Relaxed structures: Ge5SiN8

In Ge5SiN8, every Ge atom was replaced by C, Zr or Hf. Each began in the structure of Ge5SiN8, and the atoms and the lattice relaxed within its symmetry.

C5SiN8 (I-4), unstable to distortion according to a learned potential, relaxed in PBEsol (GPAW):
{"group": "I-4", "cell": {"a": 5.624, "c": 5.634}, "sites": [["C", "2d", 0, 0.5, 0.75], ["C", "8g", 0.1114, 0.7398, 0.123], ["N", "8g", 0.0353, 0.2832, 0.9051], ["N", "8g", 0.0423, 0.2375, 0.3281], ["Si", "2b", 0, 0, 0.5]]}

Zr5SiN8 (I-4), unstable to distortion according to a learned potential, relaxed in PBEsol (GPAW):
{"group": "I-4", "cell": {"a": 7.378, "c": 6.637}, "sites": [["N", "8g", 0.0334, 0.7464, 0.8785], ["N", "8g", 0.0416, 0.7801, 0.3941], ["Si", "2b", 0, 0, 0.5], ["Zr", "2d", 0, 0.5, 0.75], ["Zr", "8g", 0.194, 0.7472, 0.1229]]}

Hf5SiN8 (I-4), unstable to distortion according to a learned potential, relaxed in PBEsol (GPAW):
{"group": "I-4", "cell": {"a": 7.356, "c": 6.566}, "sites": [["Hf", "2d", 0, 0.5, 0.75], ["Hf", "8g", 0.1986, 0.747, 0.1235], ["N", "8g", 0.0347, 0.7474, 0.8773], ["N", "8g", 0.0428, 0.7788, 0.3946], ["Si", "2b", 0, 0, 0.5]]}
